Computed properties of Nb4CN3 (Fmm2)

This crystal was derived from NbN (P-6m2) by replacing 25% of the N by C in an ordered pattern.

Method
We optimised the atoms and lattice with plane-wave r2SCAN in our DFT code, keeping the symmetry. For comparison we relaxed it with the hybrid HSE06 (our DFT code) and PBEsol (our DFT code).

Computing times, on virtual CPUs of a shared AMD EPYC server
Method | k-points | One run
r2SCAN (our DFT code) | 9×9×9 | 75 s on 1 CPU
PBEsol (our DFT code) | 9×9×9 | 64 s on 1 CPU
OFR2 (VASP) | 9×9×9 | not given
r2SCAN+SOC (our DFT code) | 9×9×9 | 1.9 min on 2 CPUs
HSE06 (our DFT code) | 7×7×7 | 54 s on 4 CPUs
RPA@r2SCAN (VASP) | n/a | not given
One run is the wall time to compute the 8-atom cell from scratch, at fixed geometry with those k-points, plus any analysis of its bands, orbitals and charges, which differs between methods. The RPA's time for a cell covers about twenty starts of its program, on the primitive cell and several k-meshes, which count as one run.

The formation energy's elemental references include diamond-cubic C. HSE06 tends to make a metal's bands too wide and its moments too large, so a GGA is often nearer to measurement. The density of states is a broadened average over interpolated bands, and can be 20% or more from the value at the Fermi level itself.

Structure
data_Nb4CN3
_symmetry_space_group_name_H-M 'Fmm2'
_symmetry_Int_Tables_number 42
_cell_length_a 5.728
_cell_length_b 5.959
_cell_length_c 10.314
_cell_angle_alpha 90
_cell_angle_beta 90
_cell_angle_gamma 90
loop_
_atom_site_label
_atom_site_fract_x
_atom_site_fract_y
_atom_site_fract_z
C1 0 0 0.5848
N1 0 0.2532 0.3327
N2 0 0 0.083
Nb1 0.25 0.25 0.0003
Nb2 0.2511 0 0.2497

Stability
At 0 K, r2SCAN finds no imaginary vibration at the zone centre. Its r2SCAN energy of mixing from NbN and NbC in the P-6m2 structure is −29 meV/atom. The RPA's numerical error is about 5 meV per atom in a crystal with a clear gap and 15 in one without, or at times three times that, so it doesn't resolve smaller differences. In RPA@r2SCAN (VASP), at the r2SCAN geometry, this crystal's formation energy from the elements is −0.995 eV/atom, and its energy of mixing from NbN and NbC in the P-6m2 structure is −18.3 meV/atom.

Properties
Formation energy (eV/atom): r2SCAN gives −1.093, HSE06 gives −1.044, PBEsol gives −1.084
Volume per atom (Å³): r2SCAN gives 11.00, HSE06 gives 10.80, PBEsol gives 10.79
Bulk modulus (GPa): HSE06 gives 335, PBEsol gives 324
Density of states within 0.4 eV of E_F (states/eV per atom): r2SCAN gives 0.36, HSE06 gives 0.31, PBEsol gives 0.36
Shear modulus (GPa): HSE06 gives 219, PBEsol gives 202
Debye temperature from elasticity (K): HSE06 gives 772, PBEsol gives 743

It has no band gap in r2SCAN, and the states at the Fermi level are mainly Nb d. It has none in HSE06 either. The machine-learned potential MACE-MPA-0 disagrees on the shear modulus, giving 139 GPa.